Tetragonal SrAl2SnO6 from first principles

This crystal was modelled from SrAl2ZrO6 (P4/mmm; itself made from LaAlO3 by substitution) by replacing Zr by Sn.

We optimised the atoms and lattice with plane-wave PBEsol in VASP, keeping the symmetry. For comparison we relaxed it with the machine-learned potential SevenNet-l3i5.

Computing times, on virtual CPUs of a shared server
Method | k-points | One run
PBEsol (VASP) | 8×8×4 | 2.2 min on 1 CPU
SevenNet-l3i5 | n/a | 2.3 s on 1 CPU
One run is the wall time to compute the 10-atom cell from scratch, at fixed geometry with those k-points, plus any analysis of its bands, orbitals and charges, which differs between methods.

A machine-learned potential finds that this structure, once disturbed, distorts and gains at least 201 meV per atom. The density of states is a broadened average over interpolated bands, and can be 20% or more from the value at the Fermi level itself.

Tetragonal, P4/mmm (No. 123), with a = 3.741 Å, c = 7.350 Å
O 4i (0, 1/2, 0.226), 1a (0, 0, 0), 1b (0, 0, 1/2)
Al 2g (0, 0, 0.247)
Sr 1d (1/2, 1/2, 1/2)
Sn 1c (1/2, 1/2, 0)

Method | Formation energy (eV/atom) | Volume per atom (Å³) | Density of states at E_F (states/eV per atom)
PBEsol | −2.401 | 10.28 | 0.23
SevenNet-l3i5 | −2.255 | 10.72 | n/a

It has no band gap in PBEsol, and the states at the Fermi level are mainly O p.

At 0 K, SevenNet-l3i5 finds it unstable, with imaginary vibration at the zone centre (down to 229i cm⁻¹).